Relaxed structures: PbTiO3

In PbTiO3, one Ti atom in 8 was replaced by As or Lu. All runs used one cell of 40 atoms, in which the atoms and the lattice relaxed.

PbTiO3 (P4mm), relaxed in B3LYP (doubtful: it relaxed to a cell whose proportions differ from the given one's by over 8%):
{"group": "P4mm", "cell": {"a": 3.825, "c": 4.934}, "sites": [["O", "1b", 0.5, 0.5, 0.1662], ["O", "2c", 0, 0.5, 0.6289], ["Pb", "1a", 0, 0, 0.9437], ["Ti", "1b", 0.5, 0.5, 0.5134]]}

As substituting for Ti in PbTiO3 (P4mm), 1 in 8, spin-polarized, relaxed in r2SCAN:
{"group": "I4mm", "cell": {"a": 10.851, "c": 9.099}, "sites": [["As", "2a", 0, 0, 0.2365], ["O", "2a", 0, 0, 0.4242], ["O", "2a", 0, 0, 0.9255], ["O", "4b", 0, 0.5, 0.4312], ["O", "8c", 0.1248, 0.1248, 0.683], ["O", "8c", 0.126, 0.126, 0.1917], ["O", "8c", 0.2476, 0.2476, 0.9323], ["O", "16e", 0.1248, 0.3747, 0.6874], ["Pb", "8d", 0, 0.2501, 0.017], ["Pb", "8d", 0, 0.2505, 0.5129], ["Ti", "2a", 0, 0, 0.7362], ["Ti", "4b", 0, 0.5, 0.24], ["Ti", "8c", 0.2483, 0.2483, 0.7411]]}

As substituting for Ti in PbTiO3 (P4mm), 1 in 8, spin-polarized, relaxed in PBEsol:
{"group": "I4mm", "cell": {"a": 10.847, "c": 8.864}, "sites": [["As", "2a", 0, 0, 0.2348], ["O", "2a", 0, 0, 0.4305], ["O", "2a", 0, 0, 0.9312], ["O", "4b", 0, 0.5, 0.4356], ["O", "8c", 0.1248, 0.1248, 0.6854], ["O", "8c", 0.1261, 0.1261, 0.1904], ["O", "8c", 0.2485, 0.2485, 0.9366], ["O", "16e", 0.1248, 0.3748, 0.6886], ["Pb", "8d", 0, 0.2502, 0.5088], ["Pb", "8d", 0, 0.2508, 0.0116], ["Ti", "2a", 0, 0, 0.7357], ["Ti", "4b", 0, 0.5, 0.2381], ["Ti", "8c", 0.2485, 0.2485, 0.7391]]}

As substituting for Ti in PbTiO3 (P4mm), 1 in 8, spin-polarized, relaxed in r2SCAN+rVV10:
{"group": "I4mm", "cell": {"a": 10.899, "c": 8.694}, "sites": [["As", "2a", 0, 0, 0.7642], ["O", "2a", 0, 0, 0.0704], ["O", "2a", 0, 0, 0.5668], ["O", "4b", 0, 0.5, 0.0615], ["O", "8c", 0.1251, 0.1251, 0.3161], ["O", "8c", 0.1255, 0.1255, 0.8057], ["O", "8c", 0.2472, 0.2472, 0.0605], ["O", "16e", 0.1249, 0.3748, 0.3107], ["Pb", "8d", 0, 0.2496, 0.9905], ["Pb", "8d", 0, 0.251, 0.4948], ["Ti", "2a", 0, 0, 0.2693], ["Ti", "4b", 0, 0.5, 0.2633], ["Ti", "8c", 0.2484, 0.2484, 0.2623]]}

As substituting for Ti in PbTiO3 (P4mm), 1 in 8, spin-polarized, relaxed in HSE06:
{"group": "I4mm", "cell": {"a": 10.779, "c": 9.409}, "sites": [["As", "2a", 0, 0, 0.2361], ["O", "2a", 0, 0, 0.4163], ["O", "2a", 0, 0, 0.9203], ["O", "4b", 0, 0.5, 0.4244], ["O", "8c", 0.1247, 0.1247, 0.6826], ["O", "8c", 0.1265, 0.1265, 0.1904], ["O", "8c", 0.2477, 0.2477, 0.9255], ["O", "16e", 0.1247, 0.3747, 0.6865], ["Pb", "8d", 0, 0.2501, 0.5194], ["Pb", "8d", 0, 0.2504, 0.0235], ["Ti", "2a", 0, 0, 0.7394], ["Ti", "4b", 0, 0.5, 0.2421], ["Ti", "8c", 0.2482, 0.2482, 0.7432]]}

As substituting for Ti in PbTiO3 (P4mm), 1 in 8, spin-polarized, relaxed in B3LYP (doubtful: it relaxed to a cell whose proportions differ from the given one's by over 8%):
{"group": "I4mm", "cell": {"a": 10.847, "c": 9.86}, "sites": [["As", "2a", 0, 0, 0.2385], ["O", "2a", 0, 0, 0.4109], ["O", "2a", 0, 0, 0.9147], ["O", "4b", 0, 0.5, 0.4172], ["O", "8c", 0.1246, 0.1246, 0.6836], ["O", "8c", 0.1272, 0.1272, 0.1874], ["O", "8c", 0.2484, 0.2484, 0.9181], ["O", "16e", 0.1246, 0.3747, 0.6861], ["Pb", "8d", 0, 0.2503, 0.5269], ["Pb", "8d", 0, 0.2508, 0.0295], ["Ti", "2a", 0, 0, 0.7419], ["Ti", "4b", 0, 0.5, 0.2434], ["Ti", "8c", 0.2482, 0.2482, 0.7443]]}

Lu substituting for Ti in PbTiO3 (P4mm), 1 in 8, relaxed in r2SCAN (doubtful):
{"group": "I4mm", "cell": {"a": 10.916, "c": 9.108}, "sites": [["Lu", "2a", 0, 0, 0.2436], ["O", "2a", 0, 0, 0.471], ["O", "2a", 0, 0, 0.9292], ["O", "4b", 0, 0.5, 0.4299], ["O", "8c", 0.1258, 0.1258, 0.6933], ["O", "8c", 0.1328, 0.1328, 0.1716], ["O", "8c", 0.2431, 0.2431, 0.4297], ["O", "16e", 0.1234, 0.375, 0.6859], ["Pb", "8d", 0, 0.2463, 0.5219], ["Pb", "8d", 0, 0.2528, 0.0128], ["Ti", "2a", 0, 0, 0.7363], ["Ti", "4b", 0, 0.5, 0.2386], ["Ti", "8c", 0.2498, 0.2498, 0.2384]]}

Lu substituting for Ti in PbTiO3 (P4mm), 1 in 8, relaxed in PBEsol:
{"group": "I4mm", "cell": {"a": 10.909, "c": 8.896}, "sites": [["Lu", "2a", 0, 0, 0.9882], ["O", "2a", 0, 0, 0.2217], ["O", "2a", 0, 0, 0.685], ["O", "4b", 0, 0.5, 0.184], ["O", "8c", 0.1257, 0.1257, 0.446], ["O", "8c", 0.1331, 0.1331, 0.9204], ["O", "8c", 0.242, 0.242, 0.1836], ["O", "16e", 0.1234, 0.3749, 0.4371], ["Pb", "8d", 0, 0.246, 0.2686], ["Pb", "8d", 0, 0.2533, 0.7583], ["Ti", "2a", 0, 0, 0.4862], ["Ti", "4b", 0, 0.5, 0.487], ["Ti", "8c", 0.2498, 0.2498, 0.987]]}

Lu substituting for Ti in PbTiO3 (P4mm), 1 in 8, relaxed in r2SCAN+rVV10:
{"group": "I4mm", "cell": {"a": 10.989, "c": 8.661}, "sites": [["Lu", "2a", 0, 0, 0.9837], ["O", "2a", 0, 0, 0.224], ["O", "2a", 0, 0, 0.6893], ["O", "4b", 0, 0.5, 0.1878], ["O", "8c", 0.1256, 0.1256, 0.4473], ["O", "8c", 0.1334, 0.1334, 0.9221], ["O", "8c", 0.2426, 0.2426, 0.1876], ["O", "16e", 0.1232, 0.3747, 0.4379], ["Pb", "8d", 0, 0.2467, 0.2649], ["Pb", "8d", 0, 0.2529, 0.7547], ["Ti", "2a", 0, 0, 0.4837], ["Ti", "4b", 0, 0.5, 0.4848], ["Ti", "8c", 0.25, 0.25, 0.485]]}
